Relaxed structures: GeSe

Sheets with different numbers of (0001) layers were taken from layered GeSe, stacked as in the bulk. Each sheet stands free in vacuum, and its atoms and in-plane lattice relaxed.

GeSe (R3m), relaxed in rev-vdW-DF2 (Quantum ESPRESSO):
{"group": "R3m", "cell": {"a": 3.951, "c": 10.205}, "sites": [["Ge", "3a", 0, 0, 0.0054], ["Se", "3a", 0, 0, 0.4736]]}

A sheet of GeSe (R3m), 2 layers, relaxed in rev-vdW-DF2 (Quantum ESPRESSO) (doubtful):
4
Lattice="3.6684 0 0 -1.8342 3.1769 0 0 0 17.8149" pbc="T T F"
Ge 0 0 5.924
Se 1.834 1.059 7.358
Ge 0 2.118 10.461
Se 0 0 11.886

A sheet of GeSe (R3m), 3 layers, relaxed in rev-vdW-DF2 (Quantum ESPRESSO) (doubtful):
6
Lattice="3.7478 0 0 -1.8739 3.2457 0 0 0 21.2551" pbc="T T F"
Ge 0 0 5.891
Se 1.874 1.082 7.299
Ge 0 2.164 9.946
Se 0 0 11.337
Ge 1.874 1.082 13.955
Se 0 2.164 15.336

A sheet of GeSe (R3m), 5 layers, relaxed in rev-vdW-DF2 (Quantum ESPRESSO):
10
Lattice="3.8225 0 0 -1.9112 3.3104 0 0 0 28.1357" pbc="T T F"
Ge 0 0 5.926
Se 1.911 1.103 7.313
Ge 0 2.207 9.689
Se 0 0 11.063
Ge 1.911 1.103 13.383
Se 0 2.207 14.756
Ge 0 0 17.088
Se 1.911 1.103 18.455
Ge 0 2.207 20.83
Se 0 0 22.175
